Tetragonal Rb2Cd2Cl3I3 from first principles

This crystal was derived from Cs2Pb2Cl3I3 (P-4m2; itself made from CsPbI3 by substitution) by replacing Pb by Cd, then replacing Cs by Rb.

PBE: plane-wave DFT (VASP), gave the structure
HSE06: hybrid DFT (our DFT code), at the PBE geometry
PET-OMat-S: machine-learned potential, relaxed for itself

Computing times, on virtual CPUs of a shared Intel Xeon (Granite Rapids) server
Method | k-points | One run
PBE (VASP) | 5×5×2 | not given
HSE06 (our DFT code) | 3×3×1 | 3.7 min on 1 CPU
PET-OMat-S | n/a | under 1 s on 1 CPU
One run is the wall time to compute the 10-atom cell from scratch, at fixed geometry with those k-points, plus any analysis of its bands, orbitals and charges, which differs between methods.

A machine-learned potential finds that this structure, once disturbed, distorts and gains at least 55 meV per atom. The HSE06 k-mesh misses a band edge, which was reached by a step of 0.24 eV along the PBE bands. Spin-orbit coupling is left out of the properties listed below, though the crystal holds I. The formation energy's elemental references include the I2 molecule.

The crystal is tetragonal, P-4m2 (No. 115), with a = 5.655 Å, c = 11.465 Å. Its sites are Cl 2g (1/2, 0, 0.2174), 1a (0, 0, 0); I 2g (0, 1/2, 0.2583), 1d (0, 0, 1/2); Rb 1b (1/2, 1/2, 0), 1c (1/2, 1/2, 1/2); Cd 2e (0, 0, 0.2278). Cd has 3 Cl at 2.61 to 2.83 and 3 I at 2.85 to 3.12 Å.

At 0 K, PET-OMat-S finds it unstable, with imaginary vibration at the zone centre (down to 61i cm⁻¹).

Property | Method and value
Band gap (eV) | PBE gives 0.35, HSE06 gives 1.33
Formation energy (eV/atom) | PBE gives −1.199, PET-OMat-S gives −1.274
Volume per atom (Å³) | PBE gives 36.67, PET-OMat-S gives 36.72
Harmonic-mean electron mass (m_e) | PBE gives 0.168
Harmonic-mean hole mass (m_e) | PBE gives 0.63

In PBE the gap is indirect; the valence edge is mainly I p; the conduction edge is mainly Cd s.